Relaxed structures: Co

One point defect at a time was put into pure Co: Co vacancy; C interstitial. The perfect cell has 27 atoms. Its lattice was held, and the atoms relaxed.

A neutral Co vacancy in Co (Fm-3m), 27-atom cell, spin-polarized, relaxed in PBEsol (GPAW):
{"group": "Fm-3m", "cell": {"a": 10.431}, "sites": [["Co", "24e", 0, 0, 0.3325], ["Co", "32f", 0.1666, 0.1666, 0.3334], ["Co", "48h", 0, 0.1662, 0.1662]]}

A neutral C interstitial in Co (Fm-3m), 27-atom cell, spin-polarized, relaxed in PBEsol (GPAW):
{"group": "Fm-3m", "cell": {"a": 10.431}, "sites": [["C", "4b", 0, 0, 0.5], ["Co", "4a", 0, 0, 0], ["Co", "24e", 0, 0, 0.324], ["Co", "32f", 0.1683, 0.1683, 0.3317], ["Co", "48h", 0, 0.167, 0.167]]}
